Relaxed structures: PtPdSi

Films of PtPdSi with (010) faces were cut to different thicknesses. Each has the bulk's composition, and bare surfaces. Indices refer to the conventional cell of the ordered crystal (C2/m). On the cubic axes of the simpler crystal in which Pd and Pt aren't told apart, (010) is of the type {110}. The in-plane lattice was held at the bulk's, and all atoms relaxed.

The (010) surface of PtPdSi (C2/m), 3.9 Å film, relaxed in PBEsol (VASP):
12
Lattice="7.1002 0.0058 0 -2.6776 6.5333 0 0 0 14.9698" pbc="T T F"
Pd 2.413 0.817 6.469
Pd 2.009 5.723 6.469
Si 4.675 1.636 6.584
Pt -0.164 2.529 6.567
Pt 4.587 4.01 6.567
Si -0.252 4.903 6.584
Pt 5.925 0.743 8.402
Si 1.086 1.636 8.386
Si 3.336 4.903 8.386
Pt -1.503 5.796 8.402
Pd 3.348 2.456 8.501
Pd 1.074 4.083 8.501

The (010) surface of PtPdSi (C2/m), 5.9 Å film, relaxed in PBEsol (VASP):
18
Lattice="7.1002 0.0058 0 -2.6776 6.5333 0 0 0 16.9396" pbc="T T F"
Pd 2.396 0.792 6.523
Si 4.664 1.637 6.511
Si -0.241 4.902 6.511
Pd 2.027 5.747 6.523
Pt -0.185 2.51 6.607
Pt 4.608 4.029 6.607
Pt 5.867 0.775 8.47
Si 1.077 1.625 8.47
Pd 3.357 2.445 8.47
Pd 1.065 4.094 8.47
Si 3.345 4.914 8.47
Pt -1.444 5.764 8.47
Pt -0.185 2.51 10.333
Pt 4.608 4.029 10.333
Pd 2.396 0.792 10.417
Si 4.664 1.637 10.428
Si -0.241 4.902 10.428
Pd 2.027 5.747 10.417

The (010) surface of PtPdSi (C2/m), 7.9 Å film, relaxed in PBEsol (VASP):
24
Lattice="7.1002 0.0058 0 -2.6776 6.5333 0 0 0 18.9094" pbc="T T F"
Pd 2.41 0.79 6.535
Si 4.68 1.643 6.479
Si -0.258 4.896 6.479
Pd 2.012 5.749 6.535
Pt -0.176 2.509 6.564
Pt 4.599 4.03 6.564
Si 1.079 1.623 8.413
Si 3.343 4.916 8.413
Pt 5.854 0.813 8.489
Pd 3.395 2.452 8.494
Pd 1.028 4.087 8.494
Pt -1.431 5.726 8.489
Pd 2.367 0.82 10.415
Pt -0.093 2.46 10.42
Pt 4.515 4.079 10.42
Pd 2.056 5.719 10.415
Si 4.682 1.65 10.497
Si -0.259 4.889 10.497
Pt 5.938 0.764 12.345
Pt -1.515 5.775 12.345
Si 1.081 1.629 12.431
Pd 3.351 2.483 12.374
Pd 1.072 4.056 12.374
Si 3.342 4.91 12.431
